Relaxed structures: KFe2S3

One point defect at a time was put into KFe2S3: S vacancy (4-fold site); Fe interstitial. The perfect cell has 24 atoms. Its lattice was held, and the atoms relaxed.

KFe2S3 (Cmcm), relaxed in PBEsol (doubtful):
{"group": "Cmcm", "cell": {"a": 8.52, "b": 10.698, "c": 5.086}, "sites": [["Fe", "8e", 0.1474, 0, 0], ["K", "4c", 0, 0.3234, 0.75], ["S", "4c", 0, 0.112, 0.25], ["S", "8g", 0.2135, 0.3904, 0.25]]}

A neutral S vacancy (4-fold site) in KFe2S3 (Cmcm), 24-atom cell, spin-polarized, relaxed in PBEsol (doubtful):
23
Lattice="8.5196 0 0 -4.2598 -5.3492 -5.0863 4.2598 5.3492 -5.0863" pbc="T T T"
Fe 1.283 0.039 -10.123
S 6.011 -1.057 -9.013
S 8.516 1.252 -8.904
S 2.502 -1.057 -8.794
Fe 7.23 0.039 -7.685
Fe 1.205 0.08 -7.567
S -0.061 -1.286 -6.481
K 8.438 3.526 -6.382
K 4.335 -1.823 -6.339
S 6.085 1.183 -6.308
S 4.314 4.063 -6.24
S 2.182 1.297 -6.13
Fe 3.048 -5.269 -5.154
Fe 7.201 -0.152 -5.139
Fe 1.008 -0.037 -4.973
S 2.352 -1.349 -3.901
K -0.003 -3.526 -3.817
K 4.256 1.853 -3.817
S 6.161 -1.349 -3.734
Fe 7.505 -0.037 -2.661
Fe 1.312 -0.152 -2.496
S 6.331 1.297 -1.504
S 2.428 1.183 -1.327

A neutral Fe interstitial in KFe2S3 (Cmcm), 24-atom cell, spin-polarized, relaxed in PBEsol (doubtful):
25
Lattice="8.5196 0 0 -4.2598 -5.3492 -5.0863 4.2598 5.3492 -5.0863" pbc="T T T"
Fe 1.135 0.006 -10.149
S 2.219 -1.328 -8.901
S 5.774 -0.784 -8.901
S 8.438 1.283 -8.901
Fe 1.135 0.006 -7.653
Fe 7.114 0.21 -7.569
S -0.133 -1.236 -6.472
S 2.447 1.03 -6.385
K 8.517 3.51 -6.366
K 4.258 -1.839 -6.35
S 4.127 4.113 -6.244
S 6.032 1.309 -5.975
Fe 2.854 -5.139 -5.146
Fe 7.239 -0.171 -5.058
Fe 1.236 -0.143 -5.109
K -0.027 -3.406 -3.815
S 6.072 -1.386 -3.815
S 2.435 -1.32 -3.815
S 8.56 1.047 -3.815
Fe 6.583 1.946 -3.815
K 3.528 2.16 -3.815
Fe 7.239 -0.171 -2.572
Fe 1.236 -0.143 -2.521
S 6.032 1.309 -1.654
S 2.447 1.03 -1.244
